Relaxed structures: WTe2

A uniaxial stress strained a sheet of WTe2 in its plane, at right angles to a shortest lattice vector. Positive strain is tensile. The atoms and the rest of the lattice relaxed, so that the only stress is the imposed one.

A sheet of WTe2, +1% uniaxial strain in its plane, at right angles to a shortest lattice vector, relaxed in PBEsol (GPAW):
6
Lattice="6.303 0 0 0 3.4155 0 0 0 17.191" pbc="T T F"
Te 0.909 0 6.522
Te 4.116 1.708 7.131
W 0.275 1.708 8.499
W 2.529 0 8.693
Te 4.991 0 10.062
Te 1.895 1.708 10.671

A sheet of WTe2, +2% uniaxial strain in its plane, at right angles to a shortest lattice vector, relaxed in PBEsol (GPAW):
6
Lattice="6.3654 0 0 0 3.3973 0 0 0 17.191" pbc="T T F"
Te 0.92 0 6.526
Te 4.165 1.699 7.132
W 0.275 1.699 8.505
W 2.556 0 8.688
Te 5.032 0 10.061
Te 1.912 1.699 10.667

A sheet of WTe2, +3% uniaxial strain in its plane, at right angles to a shortest lattice vector, relaxed in PBEsol (GPAW):
6
Lattice="6.4278 0 0 0 3.3757 0 0 0 17.191" pbc="T T F"
Te 0.93 0 6.531
Te 4.215 1.688 7.131
W 0.273 1.688 8.512
W 2.586 0 8.681
Te 5.073 0 10.061
Te 1.93 1.688 10.662

A sheet of WTe2, +3% uniaxial strain in its plane, at right angles to a shortest lattice vector, other dimensions held, relaxed in PBEsol (GPAW):
6
Lattice="6.4278 0 0 0 3.428 0 0 0 17.191" pbc="T T F"
Te 0.927 0 6.538
Te 4.202 1.714 7.147
W 0.28 1.714 8.504
W 2.58 0 8.689
Te 5.085 0 10.046
Te 1.933 1.714 10.655
